Computed properties of GaAl4As4Bi (R3m)

GaAl4As4Bi was derived from GaAl4As4Sb (R3m; itself made from AlAs by substitution) by replacing Sb by Bi.

Structure relaxed by PBEsol in our DFT code. Relaxed separately: the machine-learned potential MACE-MPA-0.

Computing times, on virtual CPUs of a shared Intel Xeon (Granite Rapids) server
Method | k-points | One run
PBEsol (our DFT code) | 9×9×9 | 2.7 min on 2 CPUs
rSCAN (VASP) | 9×9×9 | not given
MACE-MPA-0 | n/a | under 1 s on 1 CPU
One run is the wall time to compute the 10-atom cell from scratch, at fixed geometry with those k-points, plus any analysis of its bands, orbitals and charges, which differs between methods.

The density of states is a broadened average over interpolated bands, and can be 20% or more from the value at the Fermi level itself.

The crystal is trigonal (R3m). Its primitive cell in extended XYZ format, in Å:
10
Lattice="2.0473 3.546 0 -2.0473 3.546 0 0 -2.364 16.8052" pbc="T T T"
Al 0 4.728 16.679
Al 0 2.364 13.443
Al 0 0 10.203
Al 0 2.364 3.114
Ga 0 4.728 6.992
As 0 2.364 15.906
As 0 0 12.666
As 0 4.728 9.432
As 0 0 2.343
Bi 0 2.364 5.852

Property | PBEsol | MACE-MPA-0
Formation energy (eV/atom) | −0.288 | −0.340
Volume per atom (Å³) | 24.40 | 24.85
Bulk modulus (GPa) | n/a | 69
Density of states at E_F (states/eV per atom) | 0.06 | n/a
Highest phonon at Γ (cm⁻¹) | 359 | 345

It has no band gap in PBEsol.

At 0 K, PBEsol finds no imaginary vibration at the zone centre.